Relaxed structures: PtAl

A uniaxial stress strained PtAl along [001]. Positive strain is tensile. The atoms and the rest of the lattice relaxed, so that the only stress is the imposed one.

PtAl (P213), relaxed in PBEsol+SOC (our DFT code):
{"group": "P2_13", "cell": {"a": 4.865}, "sites": [["Al", "4a", 0.0943, 0.5943, 0.9057], ["Pt", "4a", 0.0963, 0.0963, 0.0963]]}

PtAl (P213), -0.8% uniaxial strain along [001], relaxed in r2SCAN (our DFT code):
{"group": "P2_12_12_1", "cell": {"a": 4.839, "b": 4.89, "c": 4.891}, "sites": [["Al", "4a", 0.1561, 0.6563, 0.8449], ["Pt", "4a", 0.1549, 0.845, 0.3455]]}

PtAl (P213), -0.8% uniaxial strain along [001], relaxed in PBEsol (GPAW):
{"group": "P2_12_12_1", "cell": {"a": 4.835, "b": 4.887, "c": 4.887}, "sites": [["Al", "4a", 0.1561, 0.6563, 0.845], ["Pt", "4a", 0.1538, 0.8462, 0.3468]]}

PtAl (P213), -0.8% uniaxial strain along [001], relaxed in PBEsol+SOC (our DFT code):
{"group": "P2_12_12_1", "cell": {"a": 4.826, "b": 4.877, "c": 4.878}, "sites": [["Al", "4a", 0.1559, 0.6562, 0.8451], ["Pt", "4a", 0.1539, 0.8461, 0.3467]]}

PtAl (P213), -0.8% uniaxial strain along [001], relaxed in HSE06 (our DFT code):
{"group": "P2_12_12_1", "cell": {"a": 4.833, "b": 4.884, "c": 4.885}, "sites": [["Al", "4a", 0.1564, 0.6565, 0.8446], ["Pt", "4a", 0.1529, 0.8472, 0.3476]]}

PtAl (P213), -1.6% uniaxial strain along [001], relaxed in r2SCAN (our DFT code):
{"group": "P2_12_12_1", "cell": {"a": 4.8, "b": 4.903, "c": 4.904}, "sites": [["Al", "4a", 0.1563, 0.6568, 0.8458], ["Pt", "4a", 0.1551, 0.8449, 0.3459]]}

PtAl (P213), -1.6% uniaxial strain along [001], relaxed in PBEsol (GPAW):
{"group": "P2_12_12_1", "cell": {"a": 4.796, "b": 4.899, "c": 4.9}, "sites": [["Al", "4a", 0.1563, 0.6567, 0.8459], ["Pt", "4a", 0.154, 0.846, 0.3473]]}

PtAl (P213), -1.6% uniaxial strain along [001], relaxed in PBEsol+SOC (our DFT code):
{"group": "P2_12_12_1", "cell": {"a": 4.787, "b": 4.89, "c": 4.891}, "sites": [["Al", "4a", 0.1561, 0.6567, 0.846], ["Pt", "4a", 0.1541, 0.8458, 0.3472]]}

PtAl (P213), -1.6% uniaxial strain along [001], relaxed in HSE06 (our DFT code):
{"group": "P2_12_12_1", "cell": {"a": 4.794, "b": 4.897, "c": 4.898}, "sites": [["Al", "4a", 0.1566, 0.6568, 0.8454], ["Pt", "4a", 0.1532, 0.8471, 0.3478]]}

PtAl (P213), -2.4% uniaxial strain along [001], relaxed in r2SCAN (our DFT code):
{"group": "P2_12_12_1", "cell": {"a": 4.761, "b": 4.915, "c": 4.917}, "sites": [["Al", "4a", 0.1566, 0.6571, 0.8468], ["Pt", "4a", 0.1553, 0.8448, 0.3462]]}

PtAl (P213), -2.4% uniaxial strain along [001], relaxed in PBEsol (GPAW):
{"group": "P2_12_12_1", "cell": {"a": 4.757, "b": 4.911, "c": 4.914}, "sites": [["Al", "4a", 0.1567, 0.6571, 0.847], ["Pt", "4a", 0.1545, 0.8457, 0.3475]]}

PtAl (P213), -2.4% uniaxial strain along [001], relaxed in PBEsol+SOC (our DFT code):
{"group": "P2_12_12_1", "cell": {"a": 4.748, "b": 4.902, "c": 4.904}, "sites": [["Al", "4a", 0.1564, 0.6571, 0.847], ["Pt", "4a", 0.1543, 0.8457, 0.3476]]}

PtAl (P213), -2.4% uniaxial strain along [001], relaxed in HSE06 (our DFT code):
{"group": "P2_12_12_1", "cell": {"a": 4.755, "b": 4.909, "c": 4.911}, "sites": [["Al", "4a", 0.1568, 0.6571, 0.8462], ["Pt", "4a", 0.1535, 0.8471, 0.348]]}

PtAl (P213), -2.4% uniaxial strain along [001], other dimensions held, relaxed in r2SCAN (our DFT code):
{"group": "P2_12_12_1", "cell": {"a": 4.761, "b": 4.878, "c": 4.878}, "sites": [["Al", "4a", 0.0937, 0.5964, 0.9067], ["Pt", "4a", 0.0948, 0.096, 0.0949]]}

PtAl (P213), -2.4% uniaxial strain along [001], other dimensions held, relaxed in PBEsol (GPAW):
{"group": "P2_12_12_1", "cell": {"a": 4.757, "b": 4.874, "c": 4.874}, "sites": [["Al", "4a", 0.0937, 0.5965, 0.9067], ["Pt", "4a", 0.0957, 0.0974, 0.0959]]}

PtAl (P213), -2.4% uniaxial strain along [001], other dimensions held, relaxed in PBEsol+SOC (our DFT code):
{"group": "P2_12_12_1", "cell": {"a": 4.748, "b": 4.865, "c": 4.865}, "sites": [["Al", "4a", 0.0938, 0.5966, 0.9066], ["Pt", "4a", 0.0957, 0.0973, 0.0957]]}

PtAl (P213), -2.4% uniaxial strain along [001], other dimensions held, relaxed in HSE06 (our DFT code):
{"group": "P2_12_12_1", "cell": {"a": 4.755, "b": 4.872, "c": 4.872}, "sites": [["Al", "4a", 0.0935, 0.596, 0.9067], ["Pt", "4a", 0.0965, 0.0978, 0.0969]]}
